Relaxed structures: LiGe

Films of LiGe with (110) faces were cut to different thicknesses. Each has the bulk's composition, and bare surfaces. The in-plane lattice was held at the bulk's, and all atoms relaxed.

LiGe (I41/a), relaxed in PBE (GPAW):
{"group": "I4_1/a", "origin": 2, "cell": {"a": 9.887, "c": 5.763}, "sites": [["Ge", "16f", 0.1066, 0.0525, 0.389], ["Li", "16f", 0.0795, 0.114, 0.9229]]}

The (110) surface of LiGe (I41/a), 3.5 Å film, relaxed in PBE (GPAW):
8
Lattice="7.5618 0 0 -2.1962 5.3284 0 0 0 15.7054" pbc="T T F"
Li 4.149 3.178 6.578
Ge 4.929 0.49 6.926
Li -0.088 1.564 7.356
Ge 2.593 1.029 7.621
Ge -1.008 4.3 8.084
Li 1.673 3.764 8.35
Ge 4.218 4.838 8.78
Li 4.997 2.151 9.128

The (110) surface of LiGe (I41/a), 7.0 Å film, relaxed in PBE (GPAW):
16
Lattice="7.5618 0 0 -2.1962 5.3284 0 0 0 19.201" pbc="T T F"
Li 4.327 3.286 6.669
Ge 5.074 0.498 6.962
Li 0.002 1.63 7.491
Ge -0.92 4.33 7.958
Ge 2.918 1.114 8.17
Li 1.857 3.711 8.242
Ge 4.239 4.98 9.001
Li 5.184 2.267 9.096
Li 1.188 0.619 10.105
Ge -0.053 3.211 10.2
Ge 3.608 1.398 11.031
Li 2.531 3.989 10.959
Ge 6.262 1.057 11.243
Li 5.314 3.82 11.71
Ge 0.316 4.77 12.239
Li 1.077 1.947 12.532

The (110) surface of LiGe (I41/a), 10.5 Å film, relaxed in PBE (GPAW):
24
Lattice="7.5618 0 0 -2.1962 5.3284 0 0 0 22.6966" pbc="T T F"
Li 4.35 3.327 6.589
Ge 5.03 0.573 6.84
Ge 2.663 1.053 7.425
Li -0.172 1.702 7.468
Li 1.79 3.759 8.141
Ge -1.022 4.356 8.15
Ge 4.114 4.949 8.992
Li 4.712 2.157 9.148
Li 1.704 0.959 10.004
Ge 0.093 3.237 10.253
Ge 6.391 1.168 11.088
Li 2.618 3.889 11.08
Ge 3.854 1.496 11.609
Li 5.43 4.103 11.617
Ge 0.394 4.755 12.443
Li 0.979 1.705 12.692
Li 5.533 0.507 13.549
Ge 3.934 3.044 13.705
Ge 1.509 3.637 14.547
Li -1.304 4.234 14.556
Li 2.854 0.962 15.228
Ge 0.02 1.612 15.272
Ge 5.215 2.091 15.856
Li 3.699 4.666 16.108
